Ti2CrCo3 (P63/mmc)

The starting structure is that of Zr2MoCo3 (P63/mmc), with Mo replaced by Cr, and Zr replaced by Ti.

Method
VASP relaxed the atoms and the lattice in PBE, with PBE PAW potentials (Ti_pv, Cr_pv, Co), a 520 eV cutoff, Gaussian smearing of 0.1 eV and 7×7×4 k-points along the computed cell's own vectors. The spins are collinear and spin–orbit coupling is left out, so no moment has an orbital part. An atom's moment is the part within a sphere round it, so the atoms' moments needn't add up to the cell's.

Computing times, on virtual CPUs of a shared server
Method | k-points | Work | Runs | Total CPU time
PBE (VASP) | 7×7×4 | 1 cell of 12 atoms, relaxed | 6 | 6.4 h
A total includes any relaxation, mostly from another method's geometry, and further runs for band edges, spin states, other properties or references, whose cells and meshes can differ.

The PBE formation energy is against the pure elements, each relaxed by the same method, and has no fitted corrections. In a test on known compounds, such values lay typically 0.05 eV per atom from measured enthalpies, and over 0.18 in one case of ten. It doesn't show whether the crystal is stable against other compounds.

Results
Property | Method and value
Net spin moment of the 12-atom cell | PBE gives 0.02 μB
Formation energy | PBE gives −0.288 eV/atom
Volume | PBE gives 12.44 Å³ per atom

In PBE the state given has no atom with a moment of 0.1 μB or more, and no gap or one of under 0.1 eV. Its spins started with sizes of 3 μB on Cr and 2.5 μB on Co. The crystal was first relaxed from a start with parallel spins, and two other patterns of signs were then tried at that geometry. Both ended with much the same moments as the first. An order that wasn't tried may lie lower. The relaxation kept the symmetry of the atoms and their starting spins. Any distortions of under 0.02 Å were then averaged out.

Structure
The crystal is hexagonal, P63/mmc (No. 194), with a = 4.788 Å, c = 7.515 Å. These and the sites are of the conventional cell, and the computed one has 12 atoms.

Element | Site | Position | Spin moment in PBE (μB)
Ti | 4f | 1/3, 2/3, 0.0616 | 0.00
Cr | 2a | 0, 0, 0 | 0.00
Co | 6h | 0.3415, 0.1707, 1/4 | 0.00